Relaxed structures: Zr4AlAs

One point defect at a time was put into Zr4AlAs: As vacancy; Zr vacancy; N interstitial. The perfect cell has 24 atoms. Its lattice was held, and the atoms relaxed.

A neutral As vacancy in Zr4AlAs (P4/mcc), 24-atom cell, relaxed in r2SCAN:
{"group": "I422", "cell": {"a": 9.417, "c": 10.999}, "sites": [["Al", "4c", 0, 0.5, 0], ["Al", "4d", 0, 0.5, 0.25], ["As", "2a", 0, 0, 0], ["As", "4e", 0, 0, 0.268], ["Zr", "16k", 0.0952, 0.2478, 0.3737], ["Zr", "16k", 0.0956, 0.2452, 0.875]]}

A neutral As vacancy in Zr4AlAs (P4/mcc), 24-atom cell, relaxed in PBEsol:
{"group": "I422", "cell": {"a": 9.306, "c": 10.92}, "sites": [["Al", "4c", 0, 0.5, 0], ["Al", "4d", 0, 0.5, 0.25], ["As", "2a", 0, 0, 0], ["As", "4e", 0, 0, 0.2633], ["Zr", "16k", 0.0944, 0.2456, 0.3746], ["Zr", "16k", 0.0965, 0.2447, 0.8753]]}

A neutral Zr vacancy in Zr4AlAs (P4/mcc), 24-atom cell, relaxed in r2SCAN:
23
Lattice="6.659 0 5.4994 0 6.659 5.4994 -6.659 0 5.4994" pbc="T T T"
Al 0.025 0.101 1.346
Zr -1.09 2.325 2.879
Zr 4.289 1.032 5.499
Zr -2.322 1.054 5.499
Zr 1.063 2.307 5.499
Zr -1.077 4.391 5.499
As -3.395 3.337 6.855
As 3.389 3.33 6.88
Zr -1.09 2.325 8.119
Zr 2.319 1.062 8.226
Zr 1.046 4.346 8.176
Zr -2.321 5.62 8.237
Zr -4.34 1.062 8.272
Zr -5.613 4.346 8.322
Zr 4.338 5.62 8.261
As -3.27 3.33 9.618
As 3.264 3.337 9.643
Al -0.015 6.608 9.64
Al 0.025 0.101 9.653
Zr -0.918 4.183 10.999
Zr -4.316 5.532 10.999
Zr 2.309 5.62 10.999
Al -0.015 6.608 12.358

A neutral Zr vacancy in Zr4AlAs (P4/mcc), 24-atom cell, relaxed in PBEsol:
23
Lattice="6.5803 0 5.46 0 6.5803 5.46 -6.5803 0 5.46" pbc="T T T"
Al 0.028 0.109 1.335
Zr -1.081 2.309 2.858
Zr -2.303 1.046 5.46
Zr 4.229 1.02 5.46
Zr 1.062 2.287 5.46
Zr -1.078 4.333 5.46
As -3.37 3.292 6.801
As 3.351 3.293 6.832
Zr -1.081 2.309 8.062
Zr 1.038 4.29 8.119
Zr -4.278 1.051 8.219
Zr 2.302 1.051 8.161
Zr -2.297 5.544 8.172
Zr 4.283 5.544 8.208
Zr -5.543 4.29 8.261
As -3.229 3.293 9.548
Al 0.028 0.109 9.585
As 3.211 3.292 9.579
Al -0.019 6.53 9.57
Zr -0.891 4.103 10.92
Zr -4.255 5.472 10.92
Zr 2.288 5.561 10.92
Al -0.019 6.53 12.27

A neutral N interstitial in Zr4AlAs (P4/mcc), 24-atom cell, relaxed in r2SCAN:
{"group": "F222", "cell": {"a": 10.999, "b": 13.318, "c": 13.318}, "sites": [["Al", "8g", 0, 0, 0.2492], ["Al", "8i", 0.25, 0.0029, 0.25], ["As", "8f", 0, 0.2493, 0.5], ["As", "8h", 0.25, 0.25, 0.0033], ["N", "4d", 0.25, 0.25, 0.75], ["Zr", "16k", 0.1213, 0.0774, 0.9263], ["Zr", "16k", 0.1218, 0.1712, 0.6671], ["Zr", "16k", 0.1221, 0.1748, 0.1712], ["Zr", "16k", 0.1247, 0.0781, 0.424]]}

A neutral N interstitial in Zr4AlAs (P4/mcc), 24-atom cell, relaxed in PBEsol:
{"group": "F222", "cell": {"a": 10.92, "b": 13.161, "c": 13.161}, "sites": [["Al", "8g", 0, 0, 0.2492], ["Al", "8i", 0.25, 0.003, 0.25], ["As", "8f", 0, 0.2495, 0.5], ["As", "8h", 0.25, 0.25, 0.0039], ["N", "4d", 0.25, 0.25, 0.75], ["Zr", "16k", 0.1216, 0.078, 0.927], ["Zr", "16k", 0.1222, 0.1714, 0.6657], ["Zr", "16k", 0.1223, 0.1756, 0.1708], ["Zr", "16k", 0.1249, 0.0786, 0.4244]]}
